Relaxed structures: PdGa

In PdGa, every Ga atom was replaced by Al or Si. Each began in the structure of PdGa, and the atoms and the lattice relaxed within its symmetry.

PdGa (P213), relaxed in PBEsol (VASP):
{"group": "P2_13", "cell": {"a": 4.88}, "sites": [["Ga", "4a", 0.1569, 0.3431, 0.6569], ["Pd", "4a", 0.1425, 0.1425, 0.1425]]}

PdGa (P213), relaxed in LDA (GPAW):
{"group": "P2_13", "cell": {"a": 4.835}, "sites": [["Ga", "4a", 0.1573, 0.3427, 0.6573], ["Pd", "4a", 0.1423, 0.1423, 0.1423]]}

PdAl (P213), relaxed in LDA (GPAW):
{"group": "P2_13", "cell": {"a": 4.814}, "sites": [["Al", "4a", 0.1559, 0.3441, 0.6559], ["Pd", "4a", 0.1475, 0.1475, 0.1475]]}

PdSi (P213), relaxed in PBEsol (VASP):
{"group": "P2_13", "cell": {"a": 4.82}, "sites": [["Pd", "4a", 0.1587, 0.1587, 0.1587], ["Si", "4a", 0.1553, 0.3447, 0.6553]]}

PdSi (P213), relaxed in LDA (GPAW):
{"group": "P2_13", "cell": {"a": 4.795}, "sites": [["Pd", "4a", 0.1608, 0.1608, 0.1608], ["Si", "4a", 0.1563, 0.3437, 0.6563]]}

PdSi (P213), held on the lattice of PdGa, relaxed in PBEsol (VASP):
{"group": "P2_13", "cell": {"a": 4.88}, "sites": [["Pd", "4a", 0.1611, 0.1611, 0.1611], ["Si", "4a", 0.1567, 0.3433, 0.6567]]}

PdSi (P213), held on the lattice of PdGa, relaxed in LDA (GPAW):
{"group": "P2_13", "cell": {"a": 4.835}, "sites": [["Pd", "4a", 0.163, 0.163, 0.163], ["Si", "4a", 0.1576, 0.3424, 0.6576]]}
